Relaxed structures: MgLaPd2Ga

In MgLaPd2Ga, every Ga atom was replaced by Al, Si or Ge. Each began in the structure of MgLaPd2Ga, and the atoms and the lattice relaxed within its symmetry.

MgLaPd2Ga (I-4m2), relaxed in LDA (GPAW):
{"group": "I-4m2", "cell": {"a": 4.062, "c": 11.723}, "sites": [["Ga", "2c", 0, 0.5, 0.25], ["La", "2a", 0, 0, 0], ["Mg", "2d", 0, 0.5, 0.75], ["Pd", "4e", 0, 0, 0.3863]]}

MgLaPd2Ga (I-4m2), relaxed in TM (VASP):
{"group": "I-4m2", "cell": {"a": 4.117, "c": 11.862}, "sites": [["Ga", "2c", 0, 0.5, 0.25], ["La", "2a", 0, 0, 0], ["Mg", "2d", 0, 0.5, 0.75], ["Pd", "4e", 0, 0, 0.3862]]}

MgLaPd2Ga (I-4m2), relaxed in MS2 (VASP):
{"group": "I-4m2", "cell": {"a": 4.12, "c": 11.861}, "sites": [["Ga", "2c", 0, 0.5, 0.25], ["La", "2a", 0, 0, 0], ["Mg", "2d", 0, 0.5, 0.75], ["Pd", "4e", 0, 0, 0.386]]}

MgLaPd2Ga (I-4m2), relaxed in HSE06 (our DFT code):
{"group": "I-4m2", "cell": {"a": 4.228, "c": 11.55}, "sites": [["Ga", "2c", 0, 0.5, 0.25], ["La", "2a", 0, 0, 0], ["Mg", "2d", 0, 0.5, 0.75], ["Pd", "4e", 0, 0, 0.3822]]}

MgLaPd2Ga (I-4m2), relaxed in rev-vdW-DF2 (CP2K):
{"group": "I-4m2", "cell": {"a": 4.147, "c": 12.092}, "sites": [["Ga", "2c", 0, 0.5, 0.25], ["La", "2a", 0, 0, 0], ["Mg", "2d", 0, 0.5, 0.75], ["Pd", "4e", 0, 0, 0.3868]]}

MgLaPd2Al (I-4m2), relaxed in LDA (GPAW):
{"group": "I-4m2", "cell": {"a": 4.11, "c": 11.545}, "sites": [["Al", "2c", 0, 0.5, 0.25], ["La", "2a", 0, 0, 0], ["Mg", "2d", 0, 0.5, 0.75], ["Pd", "4e", 0, 0, 0.384]]}

MgLaPd2Al (I-4m2), relaxed in TM (VASP):
{"group": "I-4m2", "cell": {"a": 4.167, "c": 11.64}, "sites": [["Al", "2c", 0, 0.5, 0.25], ["La", "2a", 0, 0, 0], ["Mg", "2d", 0, 0.5, 0.75], ["Pd", "4e", 0, 0, 0.3838]]}

MgLaPd2Al (I-4m2), relaxed in MS2 (VASP):
{"group": "I-4m2", "cell": {"a": 4.178, "c": 11.636}, "sites": [["Al", "2c", 0, 0.5, 0.25], ["La", "2a", 0, 0, 0], ["Mg", "2d", 0, 0.5, 0.75], ["Pd", "4e", 0, 0, 0.3835]]}

MgLaPd2Al (I-4m2), relaxed in HSE06 (our DFT code):
{"group": "I-4m2", "cell": {"a": 4.249, "c": 11.472}, "sites": [["Al", "2c", 0, 0.5, 0.25], ["La", "2a", 0, 0, 0], ["Mg", "2d", 0, 0.5, 0.75], ["Pd", "4e", 0, 0, 0.38]]}

MgLaPd2Si (I-4m2), relaxed in PBEsol (our DFT code):
{"group": "I-4m2", "cell": {"a": 4.249, "c": 10.706}, "sites": [["La", "2a", 0, 0, 0], ["Mg", "2d", 0, 0.5, 0.75], ["Pd", "4e", 0, 0, 0.3757], ["Si", "2c", 0, 0.5, 0.25]]}

MgLaPd2Si (I-4m2), relaxed in LDA (GPAW):
{"group": "I-4m2", "cell": {"a": 4.216, "c": 10.598}, "sites": [["La", "2a", 0, 0, 0], ["Mg", "2d", 0, 0.5, 0.75], ["Pd", "4e", 0, 0, 0.3757], ["Si", "2c", 0, 0.5, 0.25]]}

MgLaPd2Si (I-4m2), relaxed in TM (VASP):
{"group": "I-4m2", "cell": {"a": 4.282, "c": 10.6}, "sites": [["La", "2a", 0, 0, 0], ["Mg", "2d", 0, 0.5, 0.75], ["Pd", "4e", 0, 0, 0.3743], ["Si", "2c", 0, 0.5, 0.25]]}

MgLaPd2Si (I-4m2), relaxed in MS2 (VASP):
{"group": "I-4m2", "cell": {"a": 4.293, "c": 10.6}, "sites": [["La", "2a", 0, 0, 0], ["Mg", "2d", 0, 0.5, 0.75], ["Pd", "4e", 0, 0, 0.3742], ["Si", "2c", 0, 0.5, 0.25]]}

MgLaPd2Si (I-4m2), relaxed in HSE06 (our DFT code):
{"group": "I-4m2", "cell": {"a": 4.371, "c": 10.368}, "sites": [["La", "2a", 0, 0, 0], ["Mg", "2d", 0, 0.5, 0.75], ["Pd", "4e", 0, 0, 0.3693], ["Si", "2c", 0, 0.5, 0.25]]}

MgLaPd2Ge (I-4m2), relaxed in PBEsol (our DFT code):
{"group": "I-4m2", "cell": {"a": 4.228, "c": 11.126}, "sites": [["Ge", "2c", 0, 0.5, 0.25], ["La", "2a", 0, 0, 0], ["Mg", "2d", 0, 0.5, 0.75], ["Pd", "4e", 0, 0, 0.3814]]}

MgLaPd2Ge (I-4m2), relaxed in LDA (GPAW):
{"group": "I-4m2", "cell": {"a": 4.196, "c": 10.977}, "sites": [["Ge", "2c", 0, 0.5, 0.25], ["La", "2a", 0, 0, 0], ["Mg", "2d", 0, 0.5, 0.75], ["Pd", "4e", 0, 0, 0.3809]]}

MgLaPd2Ge (I-4m2), relaxed in TM (VASP):
{"group": "I-4m2", "cell": {"a": 4.28, "c": 10.903}, "sites": [["Ge", "2c", 0, 0.5, 0.25], ["La", "2a", 0, 0, 0], ["Mg", "2d", 0, 0.5, 0.75], ["Pd", "4e", 0, 0, 0.3791]]}

MgLaPd2Ge (I-4m2), relaxed in MS2 (VASP):
{"group": "I-4m2", "cell": {"a": 4.282, "c": 10.95}, "sites": [["Ge", "2c", 0, 0.5, 0.25], ["La", "2a", 0, 0, 0], ["Mg", "2d", 0, 0.5, 0.75], ["Pd", "4e", 0, 0, 0.3793]]}

MgLaPd2Ge (I-4m2), relaxed in HSE06 (our DFT code):
{"group": "I-4m2", "cell": {"a": 4.365, "c": 10.713}, "sites": [["Ge", "2c", 0, 0.5, 0.25], ["La", "2a", 0, 0, 0], ["Mg", "2d", 0, 0.5, 0.75], ["Pd", "4e", 0, 0, 0.3747]]}

MgLaPd2Ge (I-4m2), relaxed in rev-vdW-DF2 (CP2K):
{"group": "I-4m2", "cell": {"a": 4.243, "c": 11.606}, "sites": [["Ge", "2c", 0, 0.5, 0.25], ["La", "2a", 0, 0, 0], ["Mg", "2d", 0, 0.5, 0.75], ["Pd", "4e", 0, 0, 0.3843]]}

MgLaPd2Si (I-4m2), held on the lattice of MgLaPd2Ga, relaxed in r2SCAN (our DFT code):
{"group": "I-4m2", "cell": {"a": 4.131, "c": 11.974}, "sites": [["La", "2a", 0, 0, 0], ["Mg", "2d", 0, 0.5, 0.75], ["Pd", "4e", 0, 0, 0.3802], ["Si", "2c", 0, 0.5, 0.25]]}

MgLaPd2Si (I-4m2), held on the lattice of MgLaPd2Ga, relaxed in PBEsol (our DFT code):
{"group": "I-4m2", "cell": {"a": 4.088, "c": 11.919}, "sites": [["La", "2a", 0, 0, 0], ["Mg", "2d", 0, 0.5, 0.75], ["Pd", "4e", 0, 0, 0.3825], ["Si", "2c", 0, 0.5, 0.25]]}

MgLaPd2Si (I-4m2), held on the lattice of MgLaPd2Ga, relaxed in LDA (GPAW):
{"group": "I-4m2", "cell": {"a": 4.062, "c": 11.723}, "sites": [["La", "2a", 0, 0, 0], ["Mg", "2d", 0, 0.5, 0.75], ["Pd", "4e", 0, 0, 0.3822], ["Si", "2c", 0, 0.5, 0.25]]}

MgLaPd2Si (I-4m2), held on the lattice of MgLaPd2Ga, relaxed in TM (VASP):
{"group": "I-4m2", "cell": {"a": 4.118, "c": 11.859}, "sites": [["La", "2a", 0, 0, 0], ["Mg", "2d", 0, 0.5, 0.75], ["Pd", "4e", 0, 0, 0.3818], ["Si", "2c", 0, 0.5, 0.25]]}

MgLaPd2Si (I-4m2), held on the lattice of MgLaPd2Ga, relaxed in MS2 (VASP):
{"group": "I-4m2", "cell": {"a": 4.12, "c": 11.86}, "sites": [["La", "2a", 0, 0, 0], ["Mg", "2d", 0, 0.5, 0.75], ["Pd", "4e", 0, 0, 0.3817], ["Si", "2c", 0, 0.5, 0.25]]}

MgLaPd2Si (I-4m2), held on the lattice of MgLaPd2Ga, relaxed in HSE06 (our DFT code):
{"group": "I-4m2", "cell": {"a": 4.228, "c": 11.552}, "sites": [["La", "2a", 0, 0, 0], ["Mg", "2d", 0, 0.5, 0.75], ["Pd", "4e", 0, 0, 0.3768], ["Si", "2c", 0, 0.5, 0.25]]}
